Relaxed structures: Ga7AlN8

The amount of C in Ga7AlN8 was varied, by putting it in place of one N atom (site 2 of 8) in cells of 32 and 16 atoms. In each cell the atoms and the lattice relaxed.

Ga7AlN8 (Cm), relaxed in PBEsol (VASP):
{"group": "Cm", "cell": {"a": 21.367, "b": 3.173, "c": 5.493, "beta": 104.88}, "sites": [["Al", "2a", 0.3745, 0.5, 0.5417], ["Ga", "2a", 0.1245, 0.5, 0.2913], ["Ga", "2a", 0.125, 0, 0.7916], ["Ga", "2a", 0.2504, 0.5, 0.084], ["Ga", "2a", 0.2506, 0, 0.5831], ["Ga", "2a", 0.3747, 0, 0.0413], ["Ga", "2a", 0.499, 0, 0.831], ["Ga", "2a", 0.4993, 0.5, 0.334], ["N", "2a", 0.0936, 0.5, 0.9264], ["N", "2a", 0.0937, 0, 0.4276], ["N", "2a", 0.2191, 0.5, 0.3859], ["N", "2a", 0.2196, 0, 0.8858], ["N", "2a", 0.3448, 0.5, 0.1846], ["N", "2a", 0.3456, 0, 0.6725], ["N", "2a", 0.4666, 0.5, 0.6335], ["N", "2a", 0.469, 0, 0.1357]]}

C substituting for N (site 2 of 8) in Ga7AlN8 (Cm), 6.25% C, relaxed in PBEsol (VASP):
32
Lattice="1.4119 -3.1726 -5.3079 1.4117 3.1725 -5.3079 9.3395 -1.5865 5.325" pbc="T T T"
Ga 2.369 0.006 -8.831
N 5.476 -0.004 -7.981
N 2.584 0.011 -6.897
Al 4.414 0.003 -6.404
Ga 1.679 -1.585 -6.194
Ga 1.676 1.586 -6.199
N 7.506 0 -5.567
N 4.759 -1.589 -5.402
N 4.761 1.589 -5.398
Ga 6.641 -1.59 -4.87
N 1.797 1.587 -4.258
N 1.826 -1.587 -4.241
N 9.811 -1.584 -4.017
Ga 3.688 1.587 -3.755
Ga 3.701 -1.588 -3.747
Ga 0.958 -0.006 -3.524
N 6.796 -1.576 -2.937
N 6.801 1.575 -2.936
N 4.053 0.004 -2.673
Ga 8.681 -1.587 -2.428
Ga 5.959 -3.175 -2.203
Ga 5.94 0.002 -2.203
N 1.166 -0.011 -1.59
C 9.134 -3.172 -1.364
N 9.11 -0.001 -1.373
Al 2.993 -0.003 -1.096
N 6.119 0 -0.265
Ga 7.984 -3.173 0.227
Ga 8.012 0 0.236
Ga 5.231 -1.583 0.441
N 8.4 -1.59 1.29
Ga 7.273 -1.586 2.881

C substituting for N (site 2 of 8) in Ga7AlN8 (Cm), 12.5% C, spin-polarized, relaxed in PBEsol (VASP):
16
Lattice="0 3.1563 0 -1.4171 0 5.3406 9.3878 1.5781 5.3613" pbc="T T T"
N 0.416 1.578 1.07
Ga 2.295 1.578 1.574
Ga -0.453 3.156 1.8
N 2.665 3.156 2.663
Ga 4.558 3.156 3.132
N -0.221 3.156 3.738
Al 1.599 3.156 4.241
Ga -1.133 1.578 4.453
N 4.71 3.156 5.078
N 1.942 1.578 5.258
Ga 6.613 3.156 5.575
Ga 3.825 1.578 5.779
N 7.025 1.578 6.642
N 3.983 1.578 7.712
Ga 5.866 1.578 8.194
C 6.349 3.156 9.328
